Relaxed structures: Sr2NbWO6

Hydrostatic pressure was applied to Sr2NbWO6. The atoms and the lattice relaxed at each pressure.

Sr2NbWO6 (P4/m), unstable to distortion according to a learned potential, relaxed in r2SCAN (VASP):
{"group": "P4/m", "cell": {"a": 5.674, "c": 4.012}, "sites": [["Nb", "1b", 0, 0, 0.5], ["O", "1a", 0, 0, 0], ["O", "1c", 0.5, 0.5, 0], ["O", "4k", 0.2402, 0.7383, 0.5], ["Sr", "2e", 0, 0.5, 0], ["W", "1d", 0.5, 0.5, 0.5]]}

Sr2NbWO6 (P4/m), unstable to distortion according to a learned potential, relaxed in LDA (GPAW):
{"group": "P4/m", "cell": {"a": 5.578, "c": 3.946}, "sites": [["Nb", "1b", 0, 0, 0.5], ["O", "1a", 0, 0, 0], ["O", "1c", 0.5, 0.5, 0], ["O", "4k", 0.2395, 0.7371, 0.5], ["Sr", "2e", 0, 0.5, 0], ["W", "1d", 0.5, 0.5, 0.5]]}

Sr2NbWO6 (P4/m), unstable to distortion according to a learned potential, relaxed in PBEsol (VASP):
{"group": "P4/m", "cell": {"a": 5.643, "c": 3.995}, "sites": [["Nb", "1b", 0, 0, 0.5], ["O", "1a", 0, 0, 0], ["O", "1c", 0.5, 0.5, 0], ["O", "4k", 0.2371, 0.7351, 0.5], ["Sr", "2e", 0, 0.5, 0], ["W", "1d", 0.5, 0.5, 0.5]]}

Sr2NbWO6 (P4/m), at 4 GPa, relaxed in r2SCAN (VASP):
{"group": "P4/m", "cell": {"a": 5.631, "c": 3.991}, "sites": [["Nb", "1b", 0, 0, 0.5], ["O", "1a", 0, 0, 0], ["O", "1c", 0.5, 0.5, 0], ["O", "4k", 0.2325, 0.7308, 0.5], ["Sr", "2e", 0, 0.5, 0], ["W", "1d", 0.5, 0.5, 0.5]]}

Sr2NbWO6 (P4/m), at 4 GPa, relaxed in LDA (GPAW):
{"group": "P4/m", "cell": {"a": 5.538, "c": 3.928}, "sites": [["Nb", "1b", 0, 0, 0.5], ["O", "1a", 0, 0, 0], ["O", "1c", 0.5, 0.5, 0], ["O", "4k", 0.2323, 0.73, 0.5], ["Sr", "2e", 0, 0.5, 0], ["W", "1d", 0.5, 0.5, 0.5]]}

Sr2NbWO6 (P4/m), at 8 GPa, relaxed in r2SCAN (VASP):
{"group": "P4/m", "cell": {"a": 5.591, "c": 3.973}, "sites": [["Nb", "1b", 0, 0, 0.5], ["O", "1a", 0, 0, 0], ["O", "1c", 0.5, 0.5, 0], ["O", "4k", 0.2273, 0.7256, 0.5], ["Sr", "2e", 0, 0.5, 0], ["W", "1d", 0.5, 0.5, 0.5]]}

Sr2NbWO6 (P4/m), at 8 GPa, relaxed in LDA (GPAW):
{"group": "P4/m", "cell": {"a": 5.501, "c": 3.911}, "sites": [["Nb", "1b", 0, 0, 0.5], ["O", "1a", 0, 0, 0], ["O", "1c", 0.5, 0.5, 0], ["O", "4k", 0.227, 0.7249, 0.5], ["Sr", "2e", 0, 0.5, 0], ["W", "1d", 0.5, 0.5, 0.5]]}

Sr2NbWO6 (P4/m), at 12 GPa, relaxed in r2SCAN (VASP):
{"group": "P4/m", "cell": {"a": 5.554, "c": 3.957}, "sites": [["Nb", "1b", 0, 0, 0.5], ["O", "1a", 0, 0, 0], ["O", "1c", 0.5, 0.5, 0], ["O", "4k", 0.2229, 0.7214, 0.5], ["Sr", "2e", 0, 0.5, 0], ["W", "1d", 0.5, 0.5, 0.5]]}

Sr2NbWO6 (P4/m), at 12 GPa, relaxed in LDA (GPAW):
{"group": "P4/m", "cell": {"a": 5.466, "c": 3.897}, "sites": [["Nb", "1b", 0, 0, 0.5], ["O", "1a", 0, 0, 0], ["O", "1c", 0.5, 0.5, 0], ["O", "4k", 0.2227, 0.7207, 0.5], ["Sr", "2e", 0, 0.5, 0], ["W", "1d", 0.5, 0.5, 0.5]]}

Sr2NbWO6 (P4/m), at 12 GPa, relaxed in PBEsol (VASP):
{"group": "P4/m", "cell": {"a": 5.521, "c": 3.943}, "sites": [["Nb", "1b", 0, 0, 0.5], ["O", "1a", 0, 0, 0], ["O", "1c", 0.5, 0.5, 0], ["O", "4k", 0.2201, 0.7184, 0.5], ["Sr", "2e", 0, 0.5, 0], ["W", "1d", 0.5, 0.5, 0.5]]}
